Relaxed structures: PtCu2

Films of PtCu2 were cut with (001), (010) or (110) faces. Each has the bulk's composition, and bare surfaces. Indices refer to the conventional cell of the ordered crystal (Immm). On the cubic axes of the simpler crystal in which Cu and Pt aren't told apart, (001) is of the type {110}, (010) is of the type {100} and (110) is of the type {111}. The in-plane lattice was held at the bulk's, and all atoms relaxed.

The (001) surface of PtCu2 (Immm), 11.9 Å film, relaxed in PBE (VASP):
9
Lattice="3.6791 0 0 0 2.7319 0 0 0 23.6456" pbc="T T F"
Cu 1.84 1.366 6.625
Pt 0 0 7.804
Cu 1.84 1.366 9.199
Cu 0 0 10.476
Pt 1.84 1.366 11.823
Cu 0 0 13.169
Cu 1.84 1.366 14.447
Pt 0 0 15.842
Cu 1.84 1.366 17.021

The (010) surface of PtCu2 (Immm), 9.2 Å film, relaxed in PBE (VASP):
15
Lattice="7.9642 0 0 0 2.7319 0 0 0 20.331" pbc="T T F"
Pt 0 1.366 6.488
Cu 2.591 1.366 6.555
Cu 5.373 1.366 6.555
Cu 1.321 0 8.322
Pt 3.982 0 8.281
Cu 6.643 0 8.322
Pt 0 1.366 10.166
Cu 2.651 1.366 10.166
Cu 5.313 1.366 10.166
Cu 1.321 0 12.009
Cu 6.643 0 12.009
Pt 3.982 0 12.051
Pt 0 1.366 13.843
Cu 2.591 1.366 13.776
Cu 5.373 1.366 13.776

The (110) surface of PtCu2 (Immm), 10.9 Å film, relaxed in PBE (VASP):
15
Lattice="4.5942 -0.0043 0 -2.2816 3.974 0 0 0 21.7557" pbc="T T F"
Cu 2.56 0.843 6.517
Cu 0.294 2.184 6.517
Pt -2.006 3.494 6.502
Pt -0.511 0.89 8.685
Cu 1.781 2.209 8.696
Cu -0.493 3.545 8.696
Cu 1 0.943 10.878
Pt -1.3 2.264 10.878
Cu 0.994 3.582 10.878
Cu 2.487 0.98 13.06
Cu 0.213 2.316 13.06
Pt -2.089 3.639 13.07
Cu 1.7 2.341 15.239
Cu -0.566 3.682 15.239
Pt -0.594 1.035 15.254
